Relaxed structures: VPt

Biaxial strain was applied to VPt in the (001) plane. Positive strain is tensile. The atoms and the rest of the lattice relaxed, so that the only stress is the imposed one.

VPt (P4/mmm), relaxed in r2SCAN-L (VASP):
{"group": "P4/mmm", "cell": {"a": 2.701, "c": 3.906}, "sites": [["Pt", "1d", 0.5, 0.5, 0.5], ["V", "1a", 0, 0, 0]]}

VPt (P4/mmm), relaxed in HSE12s+SOC (our DFT code):
{"group": "P4/mmm", "cell": {"a": 2.655, "c": 3.897}, "sites": [["Pt", "1d", 0.5, 0.5, 0.5], ["V", "1a", 0, 0, 0]]}

VPt (P4/mmm), relaxed in WC (SIESTA):
{"group": "P4/mmm", "cell": {"a": 2.675, "c": 3.875}, "sites": [["Pt", "1d", 0.5, 0.5, 0.5], ["V", "1a", 0, 0, 0]]}

VPt (P4/mmm), -2% biaxial strain in the (001) plane, relaxed in r2SCAN (our DFT code):
{"group": "P4/mmm", "cell": {"a": 2.631, "c": 3.941}, "sites": [["Pt", "1d", 0.5, 0.5, 0.5], ["V", "1a", 0, 0, 0]]}

VPt (P4/mmm), -2% biaxial strain in the (001) plane, relaxed in PBEsol (our DFT code):
{"group": "P4/mmm", "cell": {"a": 2.617, "c": 3.92}, "sites": [["Pt", "1d", 0.5, 0.5, 0.5], ["V", "1a", 0, 0, 0]]}

VPt (P4/mmm), -2% biaxial strain in the (001) plane, relaxed in r2SCAN-L (VASP):
{"group": "P4/mmm", "cell": {"a": 2.647, "c": 3.961}, "sites": [["Pt", "1d", 0.5, 0.5, 0.5], ["V", "1a", 0, 0, 0]]}

VPt (P4/mmm), -2% biaxial strain in the (001) plane, relaxed in LAK (VASP):
{"group": "P4/mmm", "cell": {"a": 2.656, "c": 3.97}, "sites": [["Pt", "1d", 0.5, 0.5, 0.5], ["V", "1a", 0, 0, 0]]}

VPt (P4/mmm), -2% biaxial strain in the (001) plane, relaxed in HSE06 (our DFT code):
{"group": "P4/mmm", "cell": {"a": 2.61, "c": 3.947}, "sites": [["Pt", "1d", 0.5, 0.5, 0.5], ["V", "1a", 0, 0, 0]]}

VPt (P4/mmm), -2% biaxial strain in the (001) plane, relaxed in HSE12s+SOC (our DFT code):
{"group": "P4/mmm", "cell": {"a": 2.602, "c": 3.946}, "sites": [["Pt", "1d", 0.5, 0.5, 0.5], ["V", "1a", 0, 0, 0]]}

VPt (P4/mmm), -2% biaxial strain in the (001) plane, relaxed in WC (SIESTA):
{"group": "P4/mmm", "cell": {"a": 2.622, "c": 3.934}, "sites": [["Pt", "1d", 0.5, 0.5, 0.5], ["V", "1a", 0, 0, 0]]}

VPt (P4/mmm), -1% biaxial strain in the (001) plane, relaxed in r2SCAN (our DFT code):
{"group": "P4/mmm", "cell": {"a": 2.658, "c": 3.913}, "sites": [["Pt", "1d", 0.5, 0.5, 0.5], ["V", "1a", 0, 0, 0]]}

VPt (P4/mmm), -1% biaxial strain in the (001) plane, relaxed in PBEsol (our DFT code):
{"group": "P4/mmm", "cell": {"a": 2.644, "c": 3.891}, "sites": [["Pt", "1d", 0.5, 0.5, 0.5], ["V", "1a", 0, 0, 0]]}

VPt (P4/mmm), -1% biaxial strain in the (001) plane, relaxed in r2SCAN-L (VASP):
{"group": "P4/mmm", "cell": {"a": 2.674, "c": 3.933}, "sites": [["Pt", "1d", 0.5, 0.5, 0.5], ["V", "1a", 0, 0, 0]]}

VPt (P4/mmm), -1% biaxial strain in the (001) plane, relaxed in LAK (VASP):
{"group": "P4/mmm", "cell": {"a": 2.683, "c": 3.944}, "sites": [["Pt", "1d", 0.5, 0.5, 0.5], ["V", "1a", 0, 0, 0]]}

VPt (P4/mmm), -1% biaxial strain in the (001) plane, relaxed in HSE06 (our DFT code):
{"group": "P4/mmm", "cell": {"a": 2.637, "c": 3.925}, "sites": [["Pt", "1d", 0.5, 0.5, 0.5], ["V", "1a", 0, 0, 0]]}

VPt (P4/mmm), -1% biaxial strain in the (001) plane, relaxed in HSE12s+SOC (our DFT code):
{"group": "P4/mmm", "cell": {"a": 2.629, "c": 3.923}, "sites": [["Pt", "1d", 0.5, 0.5, 0.5], ["V", "1a", 0, 0, 0]]}

VPt (P4/mmm), -1% biaxial strain in the (001) plane, relaxed in WC (SIESTA):
{"group": "P4/mmm", "cell": {"a": 2.648, "c": 3.904}, "sites": [["Pt", "1d", 0.5, 0.5, 0.5], ["V", "1a", 0, 0, 0]]}

VPt (P4/mmm), +1% biaxial strain in the (001) plane, relaxed in r2SCAN (our DFT code):
{"group": "P4/mmm", "cell": {"a": 2.711, "c": 3.86}, "sites": [["Pt", "1d", 0.5, 0.5, 0.5], ["V", "1a", 0, 0, 0]]}

VPt (P4/mmm), +1% biaxial strain in the (001) plane, relaxed in PBEsol (our DFT code):
{"group": "P4/mmm", "cell": {"a": 2.697, "c": 3.838}, "sites": [["Pt", "1d", 0.5, 0.5, 0.5], ["V", "1a", 0, 0, 0]]}

VPt (P4/mmm), +1% biaxial strain in the (001) plane, relaxed in r2SCAN-L (VASP):
{"group": "P4/mmm", "cell": {"a": 2.728, "c": 3.877}, "sites": [["Pt", "1d", 0.5, 0.5, 0.5], ["V", "1a", 0, 0, 0]]}

VPt (P4/mmm), +1% biaxial strain in the (001) plane, relaxed in LAK (VASP):
{"group": "P4/mmm", "cell": {"a": 2.737, "c": 3.898}, "sites": [["Pt", "1d", 0.5, 0.5, 0.5], ["V", "1a", 0, 0, 0]]}

VPt (P4/mmm), +1% biaxial strain in the (001) plane, relaxed in HSE06 (our DFT code):
{"group": "P4/mmm", "cell": {"a": 2.69, "c": 3.866}, "sites": [["Pt", "1d", 0.5, 0.5, 0.5], ["V", "1a", 0, 0, 0]]}

VPt (P4/mmm), +1% biaxial strain in the (001) plane, relaxed in HSE12s+SOC (our DFT code):
{"group": "P4/mmm", "cell": {"a": 2.682, "c": 3.868}, "sites": [["Pt", "1d", 0.5, 0.5, 0.5], ["V", "1a", 0, 0, 0]]}

VPt (P4/mmm), +1% biaxial strain in the (001) plane, relaxed in WC (SIESTA):
{"group": "P4/mmm", "cell": {"a": 2.702, "c": 3.846}, "sites": [["Pt", "1d", 0.5, 0.5, 0.5], ["V", "1a", 0, 0, 0]]}

VPt (P4/mmm), +2% biaxial strain in the (001) plane, relaxed in r2SCAN (our DFT code):
{"group": "P4/mmm", "cell": {"a": 2.738, "c": 3.831}, "sites": [["Pt", "1d", 0.5, 0.5, 0.5], ["V", "1a", 0, 0, 0]]}

VPt (P4/mmm), +2% biaxial strain in the (001) plane, relaxed in PBEsol (our DFT code):
{"group": "P4/mmm", "cell": {"a": 2.724, "c": 3.807}, "sites": [["Pt", "1d", 0.5, 0.5, 0.5], ["V", "1a", 0, 0, 0]]}

VPt (P4/mmm), +2% biaxial strain in the (001) plane, relaxed in r2SCAN-L (VASP):
{"group": "P4/mmm", "cell": {"a": 2.755, "c": 3.844}, "sites": [["Pt", "1d", 0.5, 0.5, 0.5], ["V", "1a", 0, 0, 0]]}

VPt (P4/mmm), +2% biaxial strain in the (001) plane, relaxed in LAK (VASP):
{"group": "P4/mmm", "cell": {"a": 2.764, "c": 3.871}, "sites": [["Pt", "1d", 0.5, 0.5, 0.5], ["V", "1a", 0, 0, 0]]}

VPt (P4/mmm), +2% biaxial strain in the (001) plane, relaxed in HSE06 (our DFT code):
{"group": "P4/mmm", "cell": {"a": 2.716, "c": 3.841}, "sites": [["Pt", "1d", 0.5, 0.5, 0.5], ["V", "1a", 0, 0, 0]]}

VPt (P4/mmm), +2% biaxial strain in the (001) plane, relaxed in HSE12s+SOC (our DFT code):
{"group": "P4/mmm", "cell": {"a": 2.708, "c": 3.845}, "sites": [["Pt", "1d", 0.5, 0.5, 0.5], ["V", "1a", 0, 0, 0]]}

VPt (P4/mmm), +2% biaxial strain in the (001) plane, relaxed in WC (SIESTA):
{"group": "P4/mmm", "cell": {"a": 2.729, "c": 3.813}, "sites": [["Pt", "1d", 0.5, 0.5, 0.5], ["V", "1a", 0, 0, 0]]}

VPt (P4/mmm), +2% biaxial strain in the (001) plane, other dimensions held, relaxed in r2SCAN (our DFT code):
{"group": "P4/mmm", "cell": {"a": 2.738, "c": 3.886}, "sites": [["Pt", "1d", 0.5, 0.5, 0.5], ["V", "1a", 0, 0, 0]]}

VPt (P4/mmm), +2% biaxial strain in the (001) plane, other dimensions held, relaxed in PBEsol (our DFT code):
{"group": "P4/mmm", "cell": {"a": 2.724, "c": 3.864}, "sites": [["Pt", "1d", 0.5, 0.5, 0.5], ["V", "1a", 0, 0, 0]]}

VPt (P4/mmm), +2% biaxial strain in the (001) plane, other dimensions held, relaxed in r2SCAN-L (VASP):
{"group": "P4/mmm", "cell": {"a": 2.755, "c": 3.906}, "sites": [["Pt", "1d", 0.5, 0.5, 0.5], ["V", "1a", 0, 0, 0]]}

VPt (P4/mmm), +2% biaxial strain in the (001) plane, other dimensions held, relaxed in LAK (VASP):
{"group": "P4/mmm", "cell": {"a": 2.764, "c": 3.921}, "sites": [["Pt", "1d", 0.5, 0.5, 0.5], ["V", "1a", 0, 0, 0]]}

VPt (P4/mmm), +2% biaxial strain in the (001) plane, other dimensions held, relaxed in HSE06 (our DFT code):
{"group": "P4/mmm", "cell": {"a": 2.716, "c": 3.898}, "sites": [["Pt", "1d", 0.5, 0.5, 0.5], ["V", "1a", 0, 0, 0]]}

VPt (P4/mmm), +2% biaxial strain in the (001) plane, other dimensions held, relaxed in HSE12s+SOC (our DFT code):
{"group": "P4/mmm", "cell": {"a": 2.708, "c": 3.897}, "sites": [["Pt", "1d", 0.5, 0.5, 0.5], ["V", "1a", 0, 0, 0]]}

VPt (P4/mmm), +2% biaxial strain in the (001) plane, other dimensions held, relaxed in WC (SIESTA):
{"group": "P4/mmm", "cell": {"a": 2.729, "c": 3.874}, "sites": [["Pt", "1d", 0.5, 0.5, 0.5], ["V", "1a", 0, 0, 0]]}
